Relaxed structures: YWO4

One point defect at a time was put into YWO4: O vacancy (3-fold site); O vacancy (4-fold site); W-on-Y antisite. The perfect cell has 24 atoms. Its lattice was held, and the atoms relaxed.

A neutral O vacancy (3-fold site) in YWO4 (Cmmm), 24-atom cell, relaxed in r2SCAN (doubtful: the result may have an error that comes from the set-up or the analysis):
{"group": "Imm2", "cell": {"a": 6.941, "b": 13.196, "c": 6.8}, "sites": [["O", "2a", 0, 0, 0.2131], ["O", "2a", 0, 0, 0.7777], ["O", "2b", 0, 0.5, 0.8173], ["O", "4d", 0, 0.2306, 0.2289], ["O", "4d", 0, 0.2659, 0.7798], ["O", "8e", 0.1678, 0.3882, 0.4516], ["O", "8e", 0.1816, 0.1125, 0.5157], ["W", "2a", 0, 0, 0.4895], ["W", "2b", 0, 0.5, 0.5508], ["W", "4d", 0, 0.2583, 0.5004], ["Y", "4d", 0, 0.1249, 0.9726], ["Y", "4d", 0, 0.3676, 0.0488]]}

A neutral O vacancy (3-fold site) in YWO4 (Cmmm), 24-atom cell, relaxed in PBEsol (doubtful: the result may have an error that comes from the set-up or the analysis):
{"group": "Imm2", "cell": {"a": 6.909, "b": 13.141, "c": 6.788}, "sites": [["O", "2a", 0, 0, 0.2154], ["O", "2a", 0, 0, 0.7763], ["O", "2b", 0, 0.5, 0.8067], ["O", "4d", 0, 0.2364, 0.2245], ["O", "4d", 0, 0.2723, 0.7795], ["O", "8e", 0.1711, 0.1266, 0.5195], ["O", "8e", 0.1737, 0.3898, 0.4555], ["W", "2a", 0, 0, 0.4933], ["W", "2b", 0, 0.5, 0.5384], ["W", "4d", 0, 0.2543, 0.5019], ["Y", "4d", 0, 0.128, 0.9716], ["Y", "4d", 0, 0.3725, 0.0469]]}

A neutral O vacancy (4-fold site) in YWO4 (Cmmm), 24-atom cell, relaxed in r2SCAN:
{"group": "Imm2", "cell": {"a": 6.8, "b": 13.196, "c": 6.941}, "sites": [["O", "2a", 0, 0, 0.3165], ["O", "2a", 0, 0, 0.6712], ["O", "2b", 0, 0.5, 0.6804], ["O", "4d", 0, 0.2091, 0.6985], ["O", "4d", 0, 0.2345, 0.3201], ["O", "8e", 0.2196, 0.381, 0.9869], ["O", "8e", 0.2301, 0.1275, 0.9996], ["W", "4d", 0, 0.1257, 0.4936], ["W", "4d", 0, 0.3937, 0.4894], ["Y", "2a", 0, 0, 0.9925], ["Y", "2b", 0, 0.5, 0.0564], ["Y", "4d", 0, 0.2563, 0.0039]]}

A neutral W-on-Y antisite in YWO4 (Cmmm), 24-atom cell, relaxed in r2SCAN:
{"group": "Immm", "cell": {"a": 6.8, "b": 6.941, "c": 13.196}, "sites": [["O", "4g", 0, 0.2953, 0], ["O", "4h", 0, 0.3073, 0.5], ["O", "8l", 0, 0.3309, 0.2544], ["O", "8m", 0.2146, 0, 0.1029], ["O", "8m", 0.2236, 0, 0.3723], ["W", "2a", 0, 0, 0], ["W", "4j", 0, 0.5, 0.1235], ["W", "4j", 0, 0.5, 0.3838], ["Y", "2c", 0, 0, 0.5], ["Y", "4i", 0, 0, 0.2417]]}

A neutral W-on-Y antisite in YWO4 (Cmmm), 24-atom cell, relaxed in PBEsol:
{"group": "Immm", "cell": {"a": 6.788, "b": 6.909, "c": 13.141}, "sites": [["O", "4g", 0, 0.2951, 0], ["O", "4h", 0, 0.3089, 0.5], ["O", "8l", 0, 0.3303, 0.2513], ["O", "8m", 0.2142, 0, 0.1029], ["O", "8m", 0.2223, 0, 0.3724], ["W", "2a", 0, 0, 0], ["W", "4j", 0, 0.5, 0.1184], ["W", "4j", 0, 0.5, 0.3811], ["Y", "2c", 0, 0, 0.5], ["Y", "4i", 0, 0, 0.2424]]}
